Relaxed structures: Sn4As3S

In Sn4As3S, a fraction x of the S atoms was replaced by Se. Every composition used one cell of 16 atoms with 2 of these sites, and the atoms and the lattice relaxed.

Sn4As3S (Cmmm), relaxed in r2SCAN:
{"group": "Cmmm", "cell": {"a": 8.121, "b": 11.558, "c": 4.063}, "sites": [["As", "2a", 0, 0, 0], ["As", "4f", 0.25, 0.25, 0.5], ["S", "2b", 0, 0.5, 0], ["Sn", "4h", 0.2475, 0, 0.5], ["Sn", "4i", 0, 0.2464, 0]]}

Sn4As3S (Cmmm), relaxed in PBEsol:
{"group": "Cmmm", "cell": {"a": 8.064, "b": 11.463, "c": 4.033}, "sites": [["As", "2b", 0, 0.5, 0], ["As", "4f", 0.25, 0.25, 0.5], ["S", "2a", 0, 0, 0], ["Sn", "4h", 0.2484, 0.5, 0.5], ["Sn", "4i", 0, 0.2525, 0]]}

Sn8As6SeS (Immm), relaxed in PBEsol:
{"group": "Immm", "cell": {"a": 8.093, "b": 8.112, "c": 11.515}, "sites": [["As", "2c", 0, 0, 0.5], ["As", "2d", 0, 0.5, 0], ["As", "8k", 0.25, 0.25, 0.25], ["S", "2a", 0, 0, 0], ["Se", "2b", 0, 0.5, 0.5], ["Sn", "4i", 0, 0, 0.2526], ["Sn", "4j", 0, 0.5, 0.245], ["Sn", "8n", 0.2471, 0.2549, 0]]}

Sn4As3Se (Cmmm), relaxed in r2SCAN:
{"group": "Cmmm", "cell": {"a": 8.21, "b": 11.661, "c": 4.093}, "sites": [["As", "2a", 0, 0, 0], ["As", "4f", 0.25, 0.25, 0.5], ["Se", "2b", 0, 0.5, 0], ["Sn", "4h", 0.2411, 0, 0.5], ["Sn", "4i", 0, 0.2444, 0]]}

Sn4As3Se (Cmmm), relaxed in PBEsol:
{"group": "Cmmm", "cell": {"a": 8.161, "b": 11.56, "c": 4.061}, "sites": [["As", "2a", 0, 0, 0], ["As", "4f", 0.25, 0.25, 0.5], ["Se", "2b", 0, 0.5, 0], ["Sn", "4h", 0.2418, 0, 0.5], ["Sn", "4i", 0, 0.245, 0]]}
